Relaxed structures: GaAlSb2

Films of GaAlSb2 with (010) faces were cut to different thicknesses. Each has the bulk's composition, and bare surfaces. Indices refer to the conventional cell of the ordered crystal (Cm). The in-plane lattice was held at the bulk's, and all atoms relaxed.

GaAlSb2 (Cm), relaxed in PBE (VASP):
{"group": "Cm", "cell": {"a": 6.264, "b": 5.6, "c": 6.287, "beta": 119.87}, "sites": [["Al", "2a", 0.4988, 0, 0.0883], ["Ga", "2a", 0.0017, 0.5, 0.63], ["Sb", "2a", 0.0227, 0, 0.0272], ["Sb", "2a", 0.4768, 0.5, 0.5045]]}

The (010) surface of GaAlSb2 (Cm), 5.6 Å film, relaxed in PBE (VASP):
8
Lattice="6.2813 -0.0013 0 -3.1169 5.4343 0 0 0 15.8014" pbc="T T F"
Sb 1.217 2.528 6.124
Sb 4.303 2.904 6.124
Ga 4.318 -0.001 7.028
Al 1.178 0 7.342
Al -0.381 2.717 8.459
Ga 2.76 2.716 8.773
Sb 5.861 0.187 9.678
Sb -0.341 5.246 9.678

The (010) surface of GaAlSb2 (Cm), 8.4 Å film, relaxed in PBE (VASP):
12
Lattice="6.2813 -0.0013 0 -3.1169 5.4343 0 0 0 18.6027" pbc="T T F"
Sb 1.362 2.557 5.984
Sb -1.47 2.868 6.45
Ga 1.329 5.339 6.614
Al 1.456 0.094 7.089
Sb 3.118 0.513 9.301
Al -1.468 2.73 9.301
Ga 1.164 2.692 9.301
Sb 2.967 4.95 9.301
Al 1.456 0.094 11.514
Ga 1.329 5.339 11.989
Sb -1.47 2.868 12.152
Sb 1.362 2.557 12.619

The (010) surface of GaAlSb2 (Cm), 11.2 Å film, relaxed in PBE (VASP):
16
Lattice="6.2813 -0.0013 0 -3.1169 5.4343 0 0 0 21.4041" pbc="T T F"
Sb 1.622 2.578 6.05
Sb 4.511 2.868 6.137
Ga 1.197 5.39 6.858
Al 1.508 0.022 7.145
Ga 2.349 2.709 8.775
Al -1.262 2.742 8.997
Sb 6.033 0.175 9.398
Sb -0.16 5.246 9.606
Sb 1.398 2.529 11.798
Sb 4.475 2.892 12.007
Al 0.297 0.025 12.408
Ga 0.79 5.426 12.629
Al -0.051 2.739 14.259
Ga 2.755 2.673 14.546
Sb 6.07 0.151 15.267
Sb 0.064 5.295 15.354
